Relaxed structures from a DFT study of interstitial Na in InN (P63mc)

They can include metastable forms and reference structures, such as a clean host or a free molecule. Learned potentials proposed many of the starting structures, and made any amorphous part.

A periodic cell (In36N36Na, charge +1), relaxed in r2SCAN:
73
Lattice="10.6423 0 0 5.3212 9.2165 0 0 0 11.4437" pbc="T T T"
Na 0 0 1.091
N 10.645 2.031 2.122
N 7.081 8.2 2.122
N 14.204 8.197 2.119
N 3.564 2.054 2.155
N 7.081 2.054 2.153
N 5.322 5.1 2.153
N 8.868 5.117 2.158
N 12.418 5.117 2.16
N 10.643 8.19 2.159
In 10.642 4.083 2.85
In 8.858 7.172 2.848
In 12.426 7.172 2.849
In 5.322 1.026 2.855
In 1.835 1.057 2.911
In 8.809 1.056 2.91
In 3.553 4.091 2.855
In 7.091 4.091 2.854
In 5.321 7.097 2.91
N 5.331 1.039 5.019
N 3.565 4.094 5.02
N 7.095 4.094 5.018
N 10.651 4.089 5.013
N 8.867 7.178 5.012
N 12.434 7.178 5.013
N 1.786 1.03 5.055
N 8.874 1.029 5.053
N 5.33 7.166 5.054
In 3.566 2.057 5.737
In 7.096 2.057 5.737
In 10.651 2.053 5.737
In 5.331 5.113 5.737
In 8.872 5.121 5.675
In 12.431 5.121 5.677
In 7.104 8.196 5.735
In 10.65 8.204 5.675
In 14.198 8.196 5.737
N 8.857 5.109 7.84
N 12.428 5.108 7.841
N 10.64 8.202 7.839
N 3.545 2.042 7.903
N 7.099 2.041 7.904
N 10.642 2.044 7.908
N 5.321 5.118 7.904
N 7.095 8.188 7.907
N 14.189 8.187 7.909
In 10.641 4.12 8.503
In 8.891 7.15 8.503
In 12.39 7.151 8.502
In 1.774 1.02 8.594
In 5.321 1.015 8.572
In 8.869 1.02 8.596
In 3.543 4.094 8.573
In 7.099 4.094 8.573
In 5.321 7.163 8.593
N 5.33 1.024 10.743
N 3.555 4.099 10.744
N 7.104 4.097 10.744
N 10.648 4.199 10.67
N 8.96 7.119 10.67
N 12.337 7.12 10.669
N 1.749 1.006 10.787
N 8.917 1.002 10.79
N 5.328 7.214 10.787
In 10.654 2.23 11.327
In 7.257 8.107 11.327
In 14.041 8.102 11.323
In 3.553 2.048 11.433
In 7.111 2.046 11.431
In 5.331 5.129 11.432
In 8.867 5.118 11.439
In 12.433 5.117 11.439
In 10.649 8.205 11.439

A periodic cell (In70N70Na, charge +1), relaxed in r2SCAN:
141
Lattice="10.6423 6.1444 -5.7219 3.5474 12.2887 5.7219 12.4161 -3.0722 5.7219" pbc="T T T"
Na 10.642 6.145 -4.637
N 8.881 5.128 -3.608
N 12.404 5.131 -3.606
N 10.645 8.177 -3.606
In 7.103 4.101 -2.883
In 10.643 4.021 -2.826
In 8.803 7.206 -2.825
In 12.485 7.208 -2.82
N 1.735 1 -0.663
N 7.097 4.096 -0.716
N 10.645 4.095 -0.685
N 14.19 4.106 -0.715
N 17.744 4.092 -0.703
N 8.87 7.169 -0.685
N 12.428 7.174 -0.678
N 15.966 7.17 -0.705
N 10.652 10.234 -0.715
N 14.194 10.24 -0.705
N 12.417 13.318 -0.703
In 3.538 2.042 -0.012
In 10.627 2.039 -0.011
In 7.089 2.051 -0.017
In 14.179 2.059 -0.027
In 5.321 5.113 -0.017
In 8.862 5.116 -0.007
In 12.423 5.122 -0.001
In 15.966 5.126 -0.016
In 19.52 5.113 -0.008
In 7.08 8.183 -0.011
In 10.648 8.197 -0.001
In 14.208 8.202 0.009
In 17.737 8.19 -0.007
In 8.873 11.249 -0.027
In 12.423 11.263 -0.016
In 15.962 11.264 -0.007
In 14.188 14.347 -0.009
N 14.207 2.067 2.14
N 8.893 11.271 2.14
N 5.321 -1.021 2.155
N 17.739 2.047 2.152
N 3.576 2.065 2.156
N 7.103 2.05 2.152
N 10.628 2.058 2.15
N 1.776 5.118 2.155
N 5.327 5.126 2.152
N 8.863 5.118 2.154
N 12.414 5.124 2.163
N 15.96 5.133 2.152
N 19.48 5.133 2.161
N 7.096 8.176 2.15
N 10.645 8.189 2.163
N 14.194 8.195 2.173
N 17.733 8.197 2.162
N 21.283 8.18 2.156
N 12.425 11.256 2.152
N 15.965 11.259 2.161
N 19.505 11.262 2.158
N 10.642 14.34 2.152
N 14.185 14.304 2.161
N 17.726 14.342 2.156
In 5.339 1.026 2.849
In 15.963 1.023 2.845
In 12.421 1.067 2.793
In 3.559 4.111 2.849
In 10.636 4.103 2.842
In 14.194 4.109 2.845
In 17.714 4.094 2.848
In 8.871 7.161 2.842
In 23.062 7.158 2.84
In 7.134 10.224 2.794
In 10.655 10.238 2.845
In 21.276 10.233 2.843
In 8.867 13.314 2.845
In 12.403 13.294 2.848
In 19.5 13.31 2.843
In 17.73 16.394 2.84
In 8.868 1.024 2.852
In 7.093 4.096 2.85
In 5.32 7.168 2.851
In 12.421 7.172 2.857
In 15.966 7.173 2.863
In 19.498 7.179 2.856
In 14.194 10.241 2.863
In 17.734 10.239 2.858
In 15.967 13.297 2.855
N 8.873 1.016 5.023
N 15.958 1.016 5.016
N 12.421 1.162 4.964
N 7.091 4.092 5.019
N 10.635 4.114 5.008
N 14.205 4.125 5.012
N 17.729 4.087 5.017
N 5.317 7.173 5.022
N 8.882 7.151 5.008
N 12.424 7.172 5.029
N 15.97 7.177 5.034
N 19.506 7.158 5.027
N 7.217 10.174 4.964
N 10.676 10.237 5.013
N 14.202 10.24 5.034
N 17.733 10.237 5.03
N 21.262 10.219 5.01
N 22.939 13.242 4.959
N 8.86 13.31 5.016
N 12.406 13.307 5.016
N 15.954 13.311 5.027
N 19.482 13.302 5.01
N 10.685 -2.071 5.064
N 3.55 10.286 5.063
In 12.42 -0.824 5.599
In 5.496 11.167 5.599
In 24.659 14.236 5.596
In 10.614 2.087 5.711
In 14.223 2.096 5.711
In 8.863 5.116 5.71
In 12.415 5.119 5.694
In 15.972 5.135 5.721
In 7.115 8.147 5.711
In 10.641 8.192 5.694
In 14.195 8.195 5.726
In 17.741 8.196 5.726
In 23.031 11.214 5.707
In 8.927 11.269 5.711
In 12.434 11.264 5.721
In 15.968 11.265 5.726
In 19.503 11.26 5.712
In 21.229 14.338 5.708
N 12.41 5.097 7.862
N 15.963 5.126 7.894
N 10.619 8.199 7.862
N 14.182 8.188 7.91
N 17.748 8.188 7.909
N 12.421 11.262 7.894
N 15.964 11.277 7.909
N 19.506 11.262 7.885
In 12.379 7.147 8.509
In 14.187 4.096 8.57
In 15.965 7.169 8.591
In 10.641 10.238 8.57
In 14.191 10.242 8.592
In 17.737 10.241 8.588

A periodic cell (In36N36Na, charge +1), relaxed in HSE06:
73
Lattice="10.6423 0 0 5.3212 9.2165 0 0 0 11.4437" pbc="T T T"
Na 5.321 9.215 1.101
N 10.645 2.035 2.126
N 7.086 8.197 2.126
N 14.204 8.197 2.124
N 3.565 2.055 2.156
N 7.081 2.055 2.157
N 5.323 5.099 2.156
N 8.871 5.119 2.159
N 12.418 5.119 2.158
N 10.644 8.189 2.159
In 8.861 7.171 2.85
In 12.427 7.171 2.849
In 5.322 1.024 2.854
In 1.835 1.057 2.907
In 8.809 1.057 2.908
In 3.551 4.092 2.854
In 7.094 4.093 2.855
In 10.644 4.085 2.85
In 5.322 7.096 2.908
N 1.785 1.029 5.05
N 5.328 1.035 5.019
N 3.562 4.094 5.019
N 7.095 4.094 5.021
N 10.65 4.09 5.014
N 8.869 7.175 5.014
N 12.431 7.175 5.013
N 8.872 1.029 5.05
N 5.329 7.165 5.05
In 3.563 2.056 5.734
In 7.093 2.056 5.735
In 10.65 2.053 5.73
In 5.329 5.112 5.734
In 8.87 5.121 5.683
In 12.43 5.12 5.682
In 7.104 8.195 5.729
In 10.65 8.202 5.682
In 14.196 8.194 5.73
N 8.859 5.111 7.848
N 12.428 5.11 7.846
N 10.643 8.202 7.846
N 3.547 2.044 7.899
N 7.098 2.043 7.901
N 10.644 2.047 7.902
N 5.323 5.119 7.9
N 7.098 8.188 7.902
N 14.19 8.188 7.903
In 10.643 4.119 8.508
In 8.891 7.153 8.508
In 12.395 7.152 8.507
In 1.775 1.021 8.585
In 5.322 1.019 8.573
In 8.87 1.021 8.587
In 3.546 4.094 8.573
In 7.098 4.094 8.574
In 5.322 7.165 8.585
N 5.329 1.024 10.745
N 3.553 4.098 10.745
N 7.104 4.098 10.746
N 10.648 4.189 10.678
N 8.953 7.124 10.679
N 12.346 7.125 10.677
N 1.749 1.008 10.778
N 8.909 1.006 10.779
N 5.329 7.206 10.778
In 10.651 2.219 11.328
In 7.247 8.112 11.328
In 14.053 8.11 11.324
In 3.549 2.047 11.433
In 7.109 2.046 11.434
In 5.328 5.129 11.433
In 8.867 5.117 11.44
In 12.432 5.118 11.438
In 10.65 8.204 11.439

A periodic cell (In36N36Na, net moment 1 μB), relaxed in HSE06:
73
Lattice="10.6423 0 0 5.3212 9.2165 0 0 0 11.4437" pbc="T T T"
Na 0 -0.001 1.095
N 10.646 2.034 2.123
N 7.086 8.2 2.123
N 14.204 8.197 2.122
N 3.566 2.055 2.155
N 7.083 2.055 2.155
N 5.325 5.101 2.155
N 8.87 5.119 2.158
N 12.42 5.118 2.159
N 10.645 8.192 2.158
In 8.863 7.171 2.85
In 5.324 1.027 2.855
In 1.836 1.057 2.908
In 8.81 1.057 2.908
In 3.554 4.092 2.855
In 7.093 4.092 2.855
In 10.644 4.087 2.85
In 5.323 7.097 2.908
In 12.425 7.171 2.851
N 5.328 1.035 5.019
N 3.562 4.093 5.019
N 7.093 4.093 5.019
N 10.649 4.088 5.014
N 8.866 7.175 5.013
N 12.431 7.175 5.014
N 1.784 1.028 5.05
N 8.87 1.027 5.05
N 5.327 7.164 5.051
In 3.563 2.055 5.734
In 7.093 2.055 5.735
In 10.649 2.05 5.733
In 5.329 5.111 5.735
In 8.869 5.119 5.679
In 12.429 5.119 5.681
In 7.102 8.194 5.732
In 10.649 8.202 5.679
In 14.196 8.194 5.734
N 8.861 5.112 7.843
N 12.428 5.112 7.844
N 10.643 8.202 7.843
N 3.549 2.045 7.901
N 7.1 2.044 7.902
N 10.645 2.047 7.904
N 5.324 5.12 7.902
N 7.099 8.19 7.904
N 14.19 8.189 7.906
In 10.643 4.12 8.509
In 8.893 7.152 8.509
In 12.393 7.152 8.509
In 1.776 1.022 8.589
In 5.323 1.017 8.572
In 8.871 1.022 8.591
In 3.545 4.096 8.572
In 7.101 4.096 8.573
In 5.324 7.165 8.588
N 5.328 1.022 10.742
N 3.551 4.099 10.743
N 7.104 4.098 10.744
N 10.646 4.189 10.677
N 8.951 7.123 10.677
N 12.343 7.124 10.677
N 1.749 1.007 10.781
N 8.91 1.004 10.784
N 5.327 7.207 10.782
In 10.652 2.221 11.328
In 7.249 8.11 11.328
In 14.048 8.106 11.325
In 3.552 2.048 11.433
In 7.107 2.046 11.433
In 5.329 5.126 11.433
In 8.867 5.118 11.438
In 12.429 5.117 11.438
In 10.648 8.202 11.437

A periodic cell (In36N36Na, charge +1), relaxed in DD-RSH-CAM:
73
Lattice="10.6423 0 0 5.3212 9.2165 0 0 0 11.4437" pbc="T T T"
Na 5.321 9.215 1.1
N 10.644 2.031 2.124
N 7.082 8.198 2.124
N 14.206 8.198 2.123
N 3.565 2.054 2.157
N 7.08 2.055 2.158
N 5.323 5.098 2.157
N 8.871 5.118 2.159
N 12.417 5.118 2.158
N 10.644 8.189 2.159
In 10.644 4.083 2.849
In 8.859 7.172 2.848
In 12.428 7.172 2.848
In 5.322 1.024 2.854
In 1.834 1.056 2.907
In 8.809 1.056 2.908
In 3.551 4.092 2.854
In 7.094 4.092 2.855
In 5.322 7.096 2.908
N 5.329 1.035 5.02
N 3.562 4.094 5.02
N 7.096 4.094 5.021
N 10.65 4.09 5.014
N 8.869 7.176 5.013
N 12.431 7.176 5.013
N 1.786 1.029 5.051
N 8.872 1.029 5.052
N 5.329 7.165 5.051
In 3.564 2.056 5.734
In 7.094 2.056 5.735
In 10.65 2.053 5.73
In 5.329 5.112 5.734
In 8.871 5.121 5.683
In 12.43 5.12 5.681
In 7.103 8.195 5.729
In 10.65 8.202 5.681
In 14.196 8.195 5.73
N 8.859 5.111 7.848
N 12.428 5.11 7.846
N 10.643 8.202 7.846
N 3.547 2.043 7.9
N 7.098 2.043 7.902
N 10.644 2.046 7.903
N 5.322 5.118 7.901
N 7.097 8.188 7.902
N 14.189 8.188 7.904
In 10.643 4.119 8.508
In 8.891 7.153 8.508
In 12.394 7.152 8.506
In 1.775 1.021 8.586
In 5.322 1.018 8.573
In 8.87 1.021 8.587
In 3.546 4.094 8.573
In 7.098 4.094 8.574
In 5.322 7.165 8.585
N 5.329 1.024 10.746
N 3.554 4.098 10.745
N 7.104 4.098 10.747
N 10.648 4.19 10.678
N 8.953 7.124 10.679
N 12.346 7.125 10.677
N 1.749 1.008 10.779
N 8.91 1.006 10.78
N 5.329 7.207 10.778
In 10.651 2.218 11.328
In 7.246 8.112 11.327
In 14.054 8.11 11.324
In 3.549 2.047 11.433
In 7.109 2.046 11.434
In 5.329 5.129 11.433
In 8.867 5.118 11.439
In 12.432 5.118 11.438
In 10.65 8.204 11.438

A periodic cell (In36N36Na, net moment 1 μB), relaxed in DD-RSH-CAM:
73
Lattice="10.6423 0 0 5.3212 9.2165 0 0 0 11.4437" pbc="T T T"
Na -0.001 -0.001 1.094
N 10.646 2.031 2.122
N 7.083 8.201 2.122
N 14.207 8.199 2.121
N 3.566 2.055 2.156
N 7.083 2.055 2.155
N 5.324 5.101 2.156
N 8.87 5.119 2.158
N 12.42 5.118 2.159
N 10.645 8.192 2.159
In 10.644 4.085 2.849
In 8.861 7.172 2.848
In 12.427 7.172 2.849
In 5.323 1.027 2.854
In 1.836 1.057 2.907
In 8.81 1.056 2.907
In 3.554 4.092 2.855
In 7.093 4.092 2.854
In 5.323 7.098 2.908
N 5.328 1.035 5.019
N 3.562 4.093 5.02
N 7.094 4.093 5.02
N 10.649 4.087 5.013
N 8.866 7.176 5.013
N 12.431 7.175 5.014
N 1.784 1.028 5.051
N 8.87 1.028 5.051
N 5.327 7.164 5.052
In 10.649 2.05 5.733
In 3.563 2.055 5.734
In 7.093 2.055 5.735
In 5.329 5.111 5.735
In 8.87 5.119 5.679
In 12.429 5.119 5.68
In 7.101 8.194 5.732
In 10.649 8.202 5.678
In 14.197 8.194 5.734
N 8.861 5.112 7.843
N 12.428 5.112 7.844
N 10.643 8.201 7.843
N 3.548 2.045 7.901
N 7.1 2.044 7.903
N 10.645 2.047 7.905
N 5.323 5.12 7.903
N 7.099 8.19 7.905
N 14.19 8.189 7.907
In 10.643 4.12 8.509
In 8.893 7.152 8.509
In 12.393 7.152 8.509
In 1.776 1.022 8.589
In 5.323 1.016 8.572
In 8.871 1.022 8.591
In 3.545 4.096 8.572
In 7.101 4.095 8.573
In 5.324 7.166 8.589
N 5.328 1.022 10.743
N 3.551 4.099 10.744
N 7.104 4.098 10.745
N 10.646 4.189 10.677
N 8.951 7.124 10.678
N 12.344 7.124 10.677
N 1.749 1.007 10.782
N 8.911 1.004 10.785
N 5.327 7.208 10.783
In 10.652 2.22 11.327
In 7.248 8.111 11.328
In 14.049 8.107 11.325
In 3.552 2.048 11.433
In 7.107 2.046 11.433
In 5.329 5.126 11.433
In 8.867 5.118 11.437
In 12.429 5.117 11.437
In 10.648 8.202 11.437
